Relaxed structures: BaPbHf2O6

In BaPbHf2O6, a fraction x of the Hf atoms was replaced by Zr. Every composition used one cell of 20 atoms with 4 of these sites, and the atoms and the lattice relaxed.

Ba2Pb2Hf3ZrO12 (P-4m2), unstable to distortion according to a learned potential, relaxed in PBEsol:
{"group": "P-4m2", "cell": {"a": 5.861, "c": 8.288}, "sites": [["Ba", "2g", 0, 0.5, 0.25], ["Hf", "1a", 0, 0, 0], ["Hf", "1b", 0.5, 0.5, 0], ["Hf", "1c", 0.5, 0.5, 0.5], ["O", "2e", 0, 0, 0.2491], ["O", "2f", 0.5, 0.5, 0.2498], ["O", "4h", 0.25, 0.25, 0], ["O", "4i", 0.2507, 0.2507, 0.5], ["Pb", "2g", 0, 0.5, 0.7507], ["Zr", "1d", 0, 0, 0.5]]}

Ba2Pb2Hf3ZrO12 (P-4m2), unstable to distortion according to a learned potential, relaxed in r2SCAN:
{"group": "P-4m2", "cell": {"a": 5.886, "c": 8.324}, "sites": [["Ba", "2g", 0, 0.5, 0.25], ["Hf", "1a", 0, 0, 0], ["Hf", "1b", 0.5, 0.5, 0], ["Hf", "1c", 0.5, 0.5, 0.5], ["O", "2e", 0, 0, 0.2489], ["O", "2f", 0.5, 0.5, 0.2498], ["O", "4h", 0.25, 0.25, 0], ["O", "4i", 0.2509, 0.2509, 0.5], ["Pb", "2g", 0, 0.5, 0.7511], ["Zr", "1d", 0, 0, 0.5]]}

BaPbHfZrO6 (F-43m), relaxed in HSE06:
{"group": "F-43m", "cell": {"a": 8.324}, "sites": [["Ba", "4c", 0.25, 0.25, 0.25], ["Hf", "4a", 0, 0, 0], ["O", "24f", 0, 0, 0.2495], ["Pb", "4d", 0.25, 0.25, 0.75], ["Zr", "4b", 0, 0, 0.5]]}

BaPbHfZrO6 (F-43m), relaxed in PBEsol:
{"group": "F-43m", "cell": {"a": 8.3}, "sites": [["Ba", "4c", 0.25, 0.25, 0.25], ["Hf", "4a", 0, 0, 0], ["O", "24f", 0, 0, 0.2493], ["Pb", "4d", 0.25, 0.25, 0.75], ["Zr", "4b", 0, 0, 0.5]]}

BaPbHfZrO6 (F-43m), relaxed in r2SCAN:
{"group": "F-43m", "cell": {"a": 8.337}, "sites": [["Ba", "4c", 0.25, 0.25, 0.25], ["Hf", "4a", 0, 0, 0], ["O", "24f", 0, 0, 0.2491], ["Pb", "4d", 0.25, 0.25, 0.75], ["Zr", "4b", 0, 0, 0.5]]}

Ba2Pb2HfZr3O12 (P-4m2), unstable to distortion according to a learned potential, relaxed in PBEsol:
{"group": "P-4m2", "cell": {"a": 5.877, "c": 8.311}, "sites": [["Ba", "2g", 0, 0.5, 0.25], ["Hf", "1c", 0.5, 0.5, 0.5], ["O", "2e", 0, 0, 0.2502], ["O", "2f", 0.5, 0.5, 0.2509], ["O", "4h", 0.25, 0.25, 0], ["O", "4i", 0.2508, 0.2508, 0.5], ["Pb", "2g", 0, 0.5, 0.7491], ["Zr", "1a", 0, 0, 0], ["Zr", "1b", 0.5, 0.5, 0], ["Zr", "1d", 0, 0, 0.5]]}

Ba2Pb2HfZr3O12 (P-4m2), unstable to distortion according to a learned potential, relaxed in r2SCAN:
{"group": "P-4m2", "cell": {"a": 5.905, "c": 8.351}, "sites": [["Ba", "2g", 0, 0.5, 0.2499], ["Hf", "1c", 0.5, 0.5, 0.5], ["O", "2e", 0, 0, 0.2503], ["O", "2f", 0.5, 0.5, 0.2512], ["O", "4h", 0.25, 0.25, 0], ["O", "4i", 0.251, 0.251, 0.5], ["Pb", "2g", 0, 0.5, 0.7487], ["Zr", "1a", 0, 0, 0], ["Zr", "1b", 0.5, 0.5, 0], ["Zr", "1d", 0, 0, 0.5]]}

BaPbZr2O6 (Fm-3m), relaxed in HSE06:
{"group": "Fm-3m", "cell": {"a": 8.341}, "sites": [["Ba", "4a", 0, 0, 0], ["O", "24d", 0, 0.25, 0.25], ["Pb", "4b", 0, 0, 0.5], ["Zr", "8c", 0.25, 0.25, 0.25]]}

BaPbZr2O6 (Fm-3m), relaxed in PBEsol:
{"group": "Fm-3m", "cell": {"a": 8.323}, "sites": [["Ba", "4a", 0, 0, 0], ["O", "24d", 0, 0.25, 0.25], ["Pb", "4b", 0, 0, 0.5], ["Zr", "8c", 0.25, 0.25, 0.25]]}
